Relaxed structures: HfSnSe3Te

Biaxial strain was applied to HfSnSe3Te in the (100) plane. Positive strain is tensile. Indices refer to the conventional cell of the ordered crystal (Cm). The atoms and the rest of the lattice relaxed, so that the only stress is the imposed one.

HfSnSe3Te (Cm), +1% biaxial strain in the (100) plane, relaxed in PBE+D3(BJ) (VASP):
{"group": "Cm", "cell": {"a": 14.103, "b": 3.779, "c": 6.965, "beta": 119.02}, "sites": [["Hf", "2a", 0.4875, 0.5, 0.9984], ["Se", "2a", 0.1214, 0.5, 0.2704], ["Se", "2a", 0.368, 0.5, 0.2003], ["Se", "2a", 0.3745, 0, 0.7083], ["Sn", "2a", 0.0033, 0.5, 0.4906], ["Te", "2a", 0.1452, 0, 0.832]]}

HfSnSe3Te (Cm), +2% biaxial strain in the (100) plane, relaxed in PBE+D3(BJ) (VASP):
{"group": "Cm", "cell": {"a": 14.037, "b": 3.816, "c": 7.033, "beta": 119.67}, "sites": [["Hf", "2a", 0.4873, 0.5, 0.9983], ["Se", "2a", 0.1216, 0.5, 0.2709], ["Se", "2a", 0.3677, 0.5, 0.1987], ["Se", "2a", 0.3746, 0, 0.7089], ["Sn", "2a", 0.0037, 0.5, 0.49], ["Te", "2a", 0.1451, 0, 0.8332]]}

HfSnSe3Te (Cm), +3% biaxial strain in the (100) plane, relaxed in PBE+D3(BJ) (VASP):
{"group": "Cm", "cell": {"a": 13.947, "b": 3.854, "c": 7.102, "beta": 120.48}, "sites": [["Hf", "2a", 0.4874, 0.5, 0.9986], ["Se", "2a", 0.1222, 0.5, 0.2725], ["Se", "2a", 0.3666, 0.5, 0.1957], ["Se", "2a", 0.3746, 0, 0.7099], ["Sn", "2a", 0.004, 0.5, 0.4895], ["Te", "2a", 0.1451, 0, 0.8339]]}

HfSnSe3Te (Cm), +3% biaxial strain in the (100) plane, other dimensions held, relaxed in PBE+D3(BJ) (VASP):
{"group": "Cm", "cell": {"a": 14.277, "b": 3.854, "c": 7.103, "beta": 119.17}, "sites": [["Hf", "2a", 0.4863, 0.5, 0.9976], ["Se", "2a", 0.1179, 0.5, 0.2654], ["Se", "2a", 0.3716, 0.5, 0.2041], ["Se", "2a", 0.3781, 0, 0.7143], ["Sn", "2a", 0.0047, 0.5, 0.4891], ["Te", "2a", 0.1414, 0, 0.8295]]}
